Relaxed structures: AsSb3

Biaxial strain was applied to AsSb3 in the (100) plane. Positive strain is tensile. Indices refer to the conventional cell of the ordered crystal (Cm). The atoms and the rest of the lattice relaxed, so that the only stress is the imposed one.

AsSb3 (Cm), -1% biaxial strain in the (100) plane, relaxed in rVV10:
{"group": "Cm", "cell": {"a": 12.208, "b": 4.185, "c": 4.817, "beta": 92.43}, "sites": [["As", "2a", 0.3634, 0.5, 0.2106], ["Sb", "2a", 0.1273, 0, 0.6861], ["Sb", "2a", 0.1437, 0.5, 0.2714], ["Sb", "2a", 0.3656, 0, 0.832]]}

AsSb3 (Cm), -0.5% biaxial strain in the (100) plane, relaxed in rVV10:
{"group": "Cm", "cell": {"a": 12.176, "b": 4.207, "c": 4.842, "beta": 92.42}, "sites": [["As", "2a", 0.3631, 0.5, 0.2091], ["Sb", "2a", 0.1278, 0, 0.6847], ["Sb", "2a", 0.143, 0.5, 0.2727], ["Sb", "2a", 0.3661, 0, 0.8335]]}

AsSb3 (Cm), +0.5% biaxial strain in the (100) plane, relaxed in rVV10:
{"group": "Cm", "cell": {"a": 12.111, "b": 4.249, "c": 4.89, "beta": 92.35}, "sites": [["As", "2a", 0.3627, 0.5, 0.2057], ["Sb", "2a", 0.1285, 0, 0.6827], ["Sb", "2a", 0.1421, 0.5, 0.2757], ["Sb", "2a", 0.3667, 0, 0.8359]]}

AsSb3 (Cm), +1% biaxial strain in the (100) plane, relaxed in rVV10:
{"group": "Cm", "cell": {"a": 12.078, "b": 4.27, "c": 4.915, "beta": 92.29}, "sites": [["As", "2a", 0.3625, 0.5, 0.2038], ["Sb", "2a", 0.1287, 0, 0.6818], ["Sb", "2a", 0.1417, 0.5, 0.2774], ["Sb", "2a", 0.3671, 0, 0.837]]}

AsSb3 (Cm), +1% biaxial strain in the (100) plane, other dimensions held, relaxed in rVV10:
{"group": "Cm", "cell": {"a": 12.142, "b": 4.27, "c": 4.915, "beta": 92.52}, "sites": [["As", "2a", 0.3621, 0.5, 0.205], ["Sb", "2a", 0.1291, 0, 0.6808], ["Sb", "2a", 0.1422, 0.5, 0.2764], ["Sb", "2a", 0.3665, 0, 0.8379]]}
